HfPdNi2Ge2 (P4mm)

The starting structure is that of PdNiGe (P4/nmm), with 1/2 of the Pd replaced by Hf in one ordered arrangement.

Method
We optimised the atoms and lattice with plane-wave PBEsol in VASP, keeping the symmetry. For comparison we relaxed it with the machine-learned potential SevenNet-l3i5.

Computing times, on virtual CPUs of a shared server
Method | k-points | One run
PBEsol (VASP) | 9×9×6 | 2.5 min on 1 CPU
SevenNet-l3i5 | n/a | under 1 s on 1 CPU
One run is the wall time to compute the 6-atom cell from scratch, at fixed geometry with those k-points, plus any analysis of its bands, orbitals and charges, which differs between methods.

The density of states is a broadened average over interpolated bands, and can be 20% or more from the value at the Fermi level itself. The properties listed below are for a state with no moment on Ni. The k-mesh alone can make changes of about 3% in the density of states, so its trend here is hardly resolved.

Properties
Formation energy (eV/atom): PBEsol gives −0.515, SevenNet-l3i5 gives −0.562
Volume per atom (Å³): PBEsol gives 14.38, SevenNet-l3i5 gives 14.88
Density of states at E_F (states/eV per atom): PBEsol gives 0.99

It has no band gap in PBEsol.

Stability
At 0 K, SevenNet-l3i5 finds almost no stiffness against one strain.

Structure
The crystal is tetragonal, P4mm (No. 99), with a = 3.727 Å, c = 6.210 Å. Its sites are Ni 2c (0, 1/2, 0.002); Ge 1b (1/2, 1/2, 0.241), 1a (0, 0, 0.764); Pd 1b (1/2, 1/2, 0.650); Hf 1a (0, 0, 0.340).